Tetragonal NiZnAl4 from first principles

The starting structure is that of Al2Cu (I4/mcm), with Cu replaced by equal parts of Ni and Zn in one ordered arrangement.

How was it computed?
PBEsol: plane-wave DFT, gave the structure
MACE-MPA-0: machine-learned potential, relaxed for itself

Computing times, on virtual CPUs of a shared Intel Xeon (Granite Rapids) server
Method | k-points | One run
PBEsol | 10×10×10 | 2 min on 1 CPU
r2SCAN | 10×10×10 | 2.1 min on 1 CPU
MACE-MPA-0 | n/a | under 1 s on 1 CPU
One run is the wall time to compute the 6-atom cell from scratch, at fixed geometry with those k-points, plus any analysis of its bands, orbitals and charges, which differs between methods.

The density of states is a broadened average over interpolated bands, and can be 20% or more from the value at the Fermi level itself. PBEsol: This metal's shear constants change too much with the k-mesh or smearing to give. The properties listed below are for a state with no moment on Ni.

Where are the atoms?
{"space_group": "I422 (No. 97)", "abc_angstrom": [6.044, 6.044, 4.786], "angles": [90, 90, 90], "sites": [["Al", "8j", 0.1578, 0.3422, 0.25], ["Ni", "2b", 0, 0, 0.5], ["Zn", "2a", 0, 0, 0]]}

What does the calculation predict?
Property | PBEsol | MACE-MPA-0
Formation energy (eV/atom) | −0.231 | −0.217
Volume per atom (Å³) | 14.57 | 15.00
Bulk modulus (GPa) | 109 | 108
Density of states at E_F (states/eV per atom) | 0.35 | n/a
Highest phonon at Γ (cm⁻¹) | 335 | 318

It has no band gap in PBEsol.

What is known of its stability?
At 0 K, PBEsol finds no imaginary vibration at the zone centre.